Relaxed structures: Zn2SiO4

In Zn2SiO4, one Si atom in 4 was replaced by Mn or Cu. All runs used one cell of 28 atoms, in which the atoms and the lattice relaxed.

Mn substituting for Si in Zn2SiO4 (Imma), 1 in 4, spin-polarized, relaxed in r2SCAN:
28
Lattice="5.7517 0 0 -2.8759 5.8752 4.1852 2.8759 -5.8526 4.1541" pbc="T T T"
O 2.876 0.171 2.041
Zn 1.451 -1.531 2.069
Zn 4.301 -1.531 2.069
O 5.752 -0.101 2.108
O 0 3.117 2.322
O 2.876 -2.946 2.376
Mn 0 1.385 3.103
Zn 2.876 2.979 3.918
O 1.423 1.466 4.105
O 4.328 1.466 4.105
O -1.36 4.455 4.122
O 1.36 4.455 4.122
O 1.365 -1.419 4.237
O 4.387 -1.419 4.237
Zn 2.876 -0.007 4.174
Zn 2.876 5.868 4.188
O 4.375 -4.399 4.264
O 7.128 -4.399 4.264
Zn 2.876 -2.896 4.439
Si 5.752 -1.401 5.141
Si 5.752 -4.419 5.157
O 5.752 -2.904 5.95
O 2.876 2.889 5.961
O 5.752 -0.132 6.185
O 2.876 -0.043 6.345
Zn 1.44 1.482 6.281
Zn 4.312 1.482 6.281
Si 2.876 -1.341 7.355

Mn substituting for Si in Zn2SiO4 (Imma), 1 in 4, spin-polarized, relaxed in PBEsol:
28
Lattice="5.7578 0 0 -2.8789 5.8675 4.1815 2.8789 -5.8465 4.1528" pbc="T T T"
Zn 5.758 -0.004 0.002
O 2.879 0.155 2.044
Zn 1.455 -1.526 2.067
Zn 4.303 -1.526 2.067
O 5.758 -0.087 2.101
O 0 3.098 2.314
O 2.879 -2.946 2.384
Mn 0 1.364 3.13
Zn 2.879 2.979 3.909
O 1.434 1.468 4.098
O 4.323 1.468 4.098
O -1.366 4.446 4.123
O 1.366 4.446 4.123
O 1.371 -1.416 4.224
O 4.386 -1.416 4.224
Zn 2.879 -0.009 4.18
O 4.378 -4.396 4.254
O 7.138 -4.396 4.254
Zn 2.879 -2.899 4.448
Si 5.758 -1.394 5.134
Si 5.758 -4.421 5.156
O 2.879 2.889 5.95
O 5.758 -2.9 5.952
O 5.758 -0.118 6.183
O 2.879 -0.04 6.333
Zn 1.444 1.482 6.284
Zn 4.313 1.482 6.284
Si 2.879 -1.348 7.347

Mn substituting for Si in Zn2SiO4 (Imma), 1 in 4, spin-polarized, relaxed in r2SCAN+rVV10:
28
Lattice="5.7387 0 0 -2.8693 5.8648 4.1688 2.8693 -5.8406 4.1355" pbc="T T T"
O 2.869 0.167 2.036
Zn 1.448 -1.528 2.061
Zn 4.29 -1.528 2.061
O 5.739 -0.102 2.097
O 0 3.112 2.307
O 2.869 -2.942 2.36
Mn 0 1.385 3.086
Zn 2.869 2.974 3.904
O 1.42 1.467 4.09
O 4.319 1.467 4.09
O -1.358 4.446 4.108
O 1.358 4.446 4.108
O 4.363 -4.39 4.245
O 7.114 -4.39 4.245
O 1.364 -1.416 4.217
O 4.374 -1.416 4.217
Zn 2.869 -0.005 4.158
Zn 2.869 5.858 4.171
Zn 2.869 -2.891 4.416
Si 5.739 -4.41 5.137
Si 5.739 -1.397 5.12
O 5.739 -2.898 5.931
O 2.869 2.885 5.943
O 5.739 -0.128 6.162
O 2.869 -0.039 6.315
Zn 1.435 1.481 6.253
Zn 4.303 1.481 6.253
Si 2.869 -1.336 7.323

Mn substituting for Si in Zn2SiO4 (Imma), 1 in 4, spin-polarized, relaxed in HISS:
28
Lattice="5.7304 0 0 -2.8652 5.8484 4.1722 2.8652 -5.8322 4.1502" pbc="T T T"
Zn 5.73 -0.006 0.009
O 2.865 0.171 2.032
Zn 1.443 -1.529 2.063
Zn 4.288 -1.529 2.063
O 5.73 -0.087 2.114
O 0 3.103 2.319
O 2.865 -2.937 2.378
Mn 0 1.375 3.108
Zn 2.865 2.973 3.9
O 1.408 1.448 4.077
O 4.322 1.448 4.077
O -1.351 4.438 4.104
O 1.351 4.438 4.104
O 1.355 -1.417 4.234
O 4.375 -1.417 4.234
Zn 2.865 -0.022 4.167
O 4.363 -4.387 4.265
O 7.098 -4.387 4.265
Zn 2.865 -2.886 4.437
Si 5.73 -1.399 5.133
Si 5.73 -4.407 5.152
O 5.73 -2.897 5.934
O 2.865 2.871 5.934
O 5.73 -0.135 6.168
O 2.865 -0.048 6.334
Zn 1.438 1.476 6.28
Zn 4.292 1.476 6.28
Si 2.865 -1.341 7.337

Cu substituting for Si in Zn2SiO4 (Imma), 1 in 4, spin-polarized, relaxed in r2SCAN:
28
Lattice="5.7422 0 0 -2.8711 5.8417 4.2175 2.8711 -5.8095 4.1733" pbc="T T T"
O 5.742 -0.118 2.033
O 2.871 0.172 2.034
Zn 1.456 -1.476 2.076
Zn 4.287 -1.476 2.076
O 0 3.069 2.295
O 2.871 -2.884 2.391
Cu 0 1.353 3.151
Si 0 4.433 3.214
Zn 2.871 2.948 3.944
O -1.358 4.388 4.141
O 1.358 4.388 4.141
O 4.373 -4.368 4.248
O 7.111 -4.368 4.248
Zn 2.871 0.016 4.226
O 1.49 1.482 4.239
O 4.252 1.482 4.239
Zn 2.871 5.822 4.209
O 1.364 -1.377 4.254
O 4.378 -1.377 4.254
Zn 2.871 -2.882 4.474
Si 5.742 -4.378 5.155
Si 5.742 -1.373 5.163
O 5.742 -2.877 5.952
O 2.871 2.916 6.072
O 5.742 -0.125 6.235
Zn 1.436 1.472 6.31
Zn 4.306 1.472 6.31
O 2.871 -0.057 6.407

Cu substituting for Si in Zn2SiO4 (Imma), 1 in 4, spin-polarized, relaxed in PBEsol:
28
Lattice="5.7469 0 0 -2.8735 5.8343 4.2131 2.8735 -5.8085 4.1777" pbc="T T T"
O 5.747 -0.114 2.024
O 2.873 0.158 2.034
Zn 1.456 -1.469 2.079
Zn 4.291 -1.469 2.079
O 0 3.055 2.277
O 2.873 -2.88 2.403
Cu 0 1.345 3.171
Si 0 4.42 3.203
Zn 2.873 2.939 3.947
O -1.365 4.371 4.138
O 1.365 4.371 4.138
O 4.373 -4.37 4.239
O 7.121 -4.37 4.239
O 1.371 -1.378 4.25
O 4.376 -1.378 4.25
Zn 2.873 0.01 4.233
O 1.504 1.476 4.244
O 4.243 1.476 4.244
Zn 2.873 5.815 4.205
Zn 2.873 -2.885 4.477
Si 5.747 -4.383 5.154
Si 5.747 -1.37 5.165
O 5.747 -2.879 5.96
O 2.873 2.921 6.073
O 5.747 -0.117 6.243
Zn 1.44 1.472 6.309
Zn 4.306 1.472 6.309
O 2.873 -0.057 6.404

Cu substituting for Si in Zn2SiO4 (Imma), 1 in 4, spin-polarized, relaxed in r2SCAN+rVV10:
28
Lattice="5.73 0 0 -2.865 5.8292 4.1995 2.865 -5.7963 4.1544" pbc="T T T"
O 5.73 -0.116 2.023
O 2.865 0.168 2.03
Zn 1.453 -1.473 2.068
Zn 4.277 -1.473 2.068
O 0 3.061 2.281
O 2.865 -2.879 2.375
Cu 0 1.351 3.135
Si 0 4.423 3.2
Zn 2.865 2.942 3.928
O -1.356 4.379 4.127
O 1.356 4.379 4.127
O 4.362 -4.358 4.227
O 7.098 -4.358 4.227
O 1.363 -1.376 4.232
O 4.367 -1.376 4.232
Zn 2.865 0.018 4.206
O 1.486 1.481 4.222
O 4.244 1.481 4.222
Zn 2.865 5.81 4.188
Zn 2.865 -2.876 4.451
Si 5.73 -4.37 5.134
Si 5.73 -1.37 5.14
O 5.73 -2.871 5.933
O 2.865 2.912 6.053
O 5.73 -0.122 6.211
Zn 1.433 1.471 6.282
Zn 4.297 1.471 6.282
O 2.865 -0.056 6.373
